Relaxed structures: MoCu2Rh

The amount of Mn in MoCu2Rh was varied, by putting it in place of one Mo atom in cells of 36 and 16 atoms. In each cell the atoms and the lattice relaxed.

MoCu2Rh (P-6m2), relaxed in LDA (VASP):
{"group": "P-6m2", "cell": {"a": 2.624, "c": 8.616}, "sites": [["Cu", "2h", "1/3", "2/3", 0.245], ["Mo", "1b", 0, 0, 0.5], ["Rh", "1a", 0, 0, 0]]}

Mn substituting for Mo in MoCu2Rh (P-6m2), 11.1% Mn, spin-polarized, relaxed in LDA (VASP):
{"group": "P-6m2", "cell": {"a": 7.838, "c": 8.611}, "sites": [["Cu", "6n", 0.109, 0.218, 0.2475], ["Cu", "6n", 0.1104, 0.5552, 0.2464], ["Cu", "6n", 0.4444, 0.2222, 0.2452], ["Mn", "1b", 0, 0, 0.5], ["Mo", "1d", "1/3", "2/3", 0.5], ["Mo", "1f", "2/3", "1/3", 0.5], ["Mo", "6m", 0.0003, 0.3286, 0.5], ["Rh", "1a", 0, 0, 0], ["Rh", "1c", "1/3", "2/3", 0], ["Rh", "1e", "2/3", "1/3", 0], ["Rh", "6l", 0.0007, 0.3334, 0]]}

Mn substituting for Mo in MoCu2Rh (P-6m2), 25% Mn, relaxed in LDA (VASP):
{"group": "P-6m2", "cell": {"a": 5.185, "c": 8.593}, "sites": [["Cu", "2i", "2/3", "1/3", 0.2446], ["Cu", "6n", 0.164, 0.328, 0.2493], ["Mn", "1b", 0, 0, 0.5], ["Mo", "3k", 0.5001, 0.0002, 0.5], ["Rh", "1a", 0, 0, 0], ["Rh", "3j", 0.002, 0.501, 0]]}
